Relaxed structures: LaCuO2

In LaCuO2, one O atom in 16 was replaced by N, F or P. All runs used one cell of 32 atoms, in which the atoms and the lattice relaxed.

N substituting for O in LaCuO2 (R-3m), 1 in 16, spin-polarized, relaxed in PBE:
{"group": "R3m", "cell": {"a": 7.739, "c": 34.095}, "sites": [["Cu", "3a", 0, 0, 0.0001], ["Cu", "3a", 0, 0, 0.5001], ["Cu", "9b", 0.001, 0.5005, 0.5002], ["Cu", "9b", 0.1667, 0.3334, 0.3333], ["La", "3a", 0, 0, 0.2502], ["La", "3a", 0, 0, 0.7497], ["La", "9b", 0.0006, 0.5003, 0.2499], ["La", "9b", 0.0009, 0.5005, 0.75], ["N", "3a", 0, 0, 0.0517], ["O", "3a", 0, 0, 0.4473], ["O", "3a", 0, 0, 0.5533], ["O", "3a", 0, 0, 0.9468], ["O", "9b", 0.0002, 0.5001, 0.5535], ["O", "9b", 0.0004, 0.5002, 0.0531], ["O", "9b", 0.0016, 0.5008, 0.447], ["O", "9b", 0.167, 0.334, 0.28]]}

F substituting for O in LaCuO2 (R-3m), 1 in 16, spin-polarized, relaxed in PBE:
{"group": "R3m", "cell": {"a": 7.794, "c": 33.725}, "sites": [["Cu", "3a", 0, 0, 0.0033], ["Cu", "3a", 0, 0, 0.4992], ["Cu", "9b", 0.0042, 0.5021, 0.5008], ["Cu", "9b", 0.1681, 0.3361, 0.3326], ["F", "3a", 0, 0, 0.9467], ["La", "3a", 0, 0, 0.2511], ["La", "3a", 0, 0, 0.7496], ["La", "9b", 0.0101, 0.5051, 0.2475], ["La", "9b", 0.1671, 0.3342, 0.0839], ["O", "3a", 0, 0, 0.0564], ["O", "3a", 0, 0, 0.4458], ["O", "3a", 0, 0, 0.5531], ["O", "9b", 0.0004, 0.5002, 0.0532], ["O", "9b", 0.0022, 0.5011, 0.447], ["O", "9b", 0.0044, 0.5022, 0.555], ["O", "9b", 0.1692, 0.3383, 0.2784]]}

P substituting for O in LaCuO2 (R-3m), 1 in 16, spin-polarized, relaxed in PBE:
32
Lattice="-7.7469 -0.0322 0.1402 3.8456 -6.7248 -0.1806 3.6754 2.4518 11.3166" pbc="T T T"
Cu -5.891 -3.175 0.136
Cu -4.133 -0.073 0.148
P 3.515 -6.428 0.857
O -2.134 -3.232 1.8
O 1.736 -3.145 1.824
O -4.128 0.115 1.972
La -0.197 -4.349 2.751
La 3.689 -4.245 2.789
La -2.183 -1.033 2.889
La 1.76 -0.969 2.925
O 1.801 -5.517 3.675
O -2.143 -5.471 3.864
O -0.211 -2.099 3.871
O -4.047 -2.109 3.966
Cu 5.588 -5.414 5.546
Cu -0.244 -2.112 5.696
Cu -1.98 1.164 5.666
Cu -3.902 -2.207 5.768
O 3.902 -2.231 7.426
O -0.208 -2.144 7.518
O -1.958 1.153 7.468
O 1.774 1.286 7.545
La 1.855 -3.287 8.292
La -3.957 0.027 8.449
La 5.751 -3.305 8.629
La -0.098 0.075 8.592
O 0.064 -4.538 9.248
O 3.69 -4.416 9.485
O 1.895 -1.083 9.463
O -2.065 -0.998 9.656
Cu -3.075 1.76 11.142
Cu 1.728 -0.949 11.289
